Crystal record: Hg4SiGe3S4 (Cm)

This crystal was derived from HgGeSe (Pmn21) by replacing Se by S, then replacing 25% of the Ge by Si in an ordered pattern.

How was it computed?
GPAW relaxed the cell in PBEsol, with GPAW's PBE PAW data sets, plane waves to 500 eV, Gaussian smearing of 0.02 eV. A copy was also relaxed with the machine-learned potential PET-OMAD-S.

Computing times, on virtual CPUs of a shared Intel Xeon server
Method | k-points | One run
PBEsol (GPAW) | 4×4×4 | 9.8 min on 2 CPUs
HSE06 (VASP) | 2×2×2 | not given
PET-OMAD-S | n/a | under 1 s on 1 CPU
One run is the wall time to compute the 12-atom cell from scratch, at fixed geometry with those k-points, plus any analysis of its bands, orbitals and charges, which differs between methods.

The formation energy's elemental references include the S8 molecule.

Where are the atoms?
The crystal is monoclinic (Cm). Its primitive cell in extended XYZ format, in Å:
12
Lattice="-3.4115 -0.0311 -5.2675 3.4115 -0.0311 -5.2675 0 -7.3316 -0.0444" pbc="T T T"
Si 0 -2.91 -7.944
Ge 0 -2.709 -2.668
Ge -1.693 -4.591 -5.244
Ge 1.693 -4.591 -5.244
S 0 -2.884 -10.283
S 0 -2.833 -5.143
S 1.668 -4.471 -7.736
S -1.668 -4.471 -7.736
Hg 0 -7.085 -0.146
Hg 0 -7.111 -5.144
Hg 1.566 -0.383 -7.851
Hg -1.566 -0.383 -7.851

What does the calculation predict?
Formation energy (eV/atom): PBEsol gives −0.150, PET-OMAD-S gives −0.160
Volume per atom (Å³): PBEsol gives 21.96, PET-OMAD-S gives 21.92
Bulk modulus (GPa): PET-OMAD-S gives 25

It has no band gap in PBEsol. BEEF-vdW in the program VASP has no result, as it relaxes the crystal to another structure. r2SCAN in the program VASP has no result, as it relaxes the crystal to another structure.

What is known of its stability?
At 0 K, PET-OMAD-S finds no imaginary vibration in a supercell of 48 atoms.